Relaxed structures: HfTaFe4

In HfTaFe4, one Fe atom in 16 was replaced by Al or Zn. All runs used one cell of 24 atoms, in which the atoms and the lattice relaxed.

Al substituting for Fe in HfTaFe4 (F-43m), 1 in 16, spin-polarized, relaxed in r2SCAN:
{"group": "R3m", "cell": {"a": 9.814, "c": 12.068}, "sites": [["Al", "3a", 0, 0, 0.375], ["Fe", "9b", 0.0841, 0.1681, 0.5443], ["Fe", "9b", 0.1668, 0.3337, 0.7085], ["Fe", "9b", 0.1689, 0.0845, 0.2057], ["Fe", "18c", 0.0002, 0.2498, 0.8748], ["Hf", "3a", 0, 0, 0.9986], ["Hf", "9b", 0.1682, 0.3364, 0.3332], ["Ta", "3a", 0, 0, 0.7515], ["Ta", "9b", 0.0046, 0.5023, 0.7503]]}

Al substituting for Fe in HfTaFe4 (F-43m), 1 in 16, spin-polarized, relaxed in PBEsol:
{"group": "R3m", "cell": {"a": 9.64, "c": 11.81}, "sites": [["Al", "3a", 0, 0, 0.3748], ["Fe", "9b", 0.001, 0.5005, 0.3753], ["Fe", "9b", 0.0843, 0.1685, 0.5438], ["Fe", "9b", 0.1689, 0.0844, 0.2053], ["Fe", "18c", 0.0004, 0.2499, 0.8751], ["Hf", "3a", 0, 0, 0.9984], ["Hf", "9b", 0.1679, 0.3357, 0.3332], ["Ta", "3a", 0, 0, 0.7512], ["Ta", "9b", 0.0041, 0.502, 0.7508]]}

Al substituting for Fe in HfTaFe4 (F-43m), 1 in 16, spin-polarized, relaxed in r2SCAN+rVV10:
{"group": "R3m", "cell": {"a": 9.78, "c": 12.024}, "sites": [["Al", "3a", 0, 0, 0.375], ["Fe", "9b", 0.0841, 0.1682, 0.5442], ["Fe", "9b", 0.1668, 0.3336, 0.7085], ["Fe", "9b", 0.169, 0.0845, 0.2057], ["Fe", "18c", 0.0002, 0.2498, 0.8748], ["Hf", "3a", 0, 0, 0.9985], ["Hf", "9b", 0.1682, 0.3364, 0.3332], ["Ta", "3a", 0, 0, 0.7515], ["Ta", "9b", 0.0047, 0.5023, 0.7504]]}

Zn substituting for Fe in HfTaFe4 (F-43m), 1 in 16, spin-polarized, relaxed in r2SCAN:
{"group": "R3m", "cell": {"a": 9.801, "c": 12.071}, "sites": [["Fe", "9b", 0.0838, 0.1676, 0.5449], ["Fe", "9b", 0.1667, 0.3334, 0.7084], ["Fe", "9b", 0.1686, 0.0843, 0.2048], ["Fe", "18c", 0.0001, 0.25, 0.8748], ["Hf", "3a", 0, 0, 0.9976], ["Hf", "9b", 0.167, 0.3341, 0.3337], ["Ta", "3a", 0, 0, 0.7506], ["Ta", "9b", 0.0055, 0.5027, 0.7509], ["Zn", "3a", 0, 0, 0.3746]]}

Zn substituting for Fe in HfTaFe4 (F-43m), 1 in 16, spin-polarized, relaxed in PBEsol:
{"group": "R3m", "cell": {"a": 9.617, "c": 11.835}, "sites": [["Fe", "9b", 0.0014, 0.5007, 0.375], ["Fe", "9b", 0.0839, 0.1677, 0.5443], ["Fe", "9b", 0.1686, 0.0843, 0.2042], ["Fe", "18c", 0.0003, 0.2503, 0.8751], ["Hf", "3a", 0, 0, 0.997], ["Hf", "9b", 0.1668, 0.3335, 0.3337], ["Ta", "3a", 0, 0, 0.7506], ["Ta", "9b", 0.0049, 0.5024, 0.752], ["Zn", "3a", 0, 0, 0.3743]]}

Zn substituting for Fe in HfTaFe4 (F-43m), 1 in 16, spin-polarized, relaxed in r2SCAN+rVV10:
{"group": "R3m", "cell": {"a": 9.766, "c": 12.025}, "sites": [["Fe", "9b", 0.0838, 0.1676, 0.5448], ["Fe", "9b", 0.1667, 0.3334, 0.7084], ["Fe", "9b", 0.1686, 0.0843, 0.2049], ["Fe", "18c", 0.0001, 0.25, 0.8748], ["Hf", "3a", 0, 0, 0.9976], ["Hf", "9b", 0.167, 0.3341, 0.3337], ["Ta", "3a", 0, 0, 0.7506], ["Ta", "9b", 0.0053, 0.5026, 0.7509], ["Zn", "3a", 0, 0, 0.3746]]}
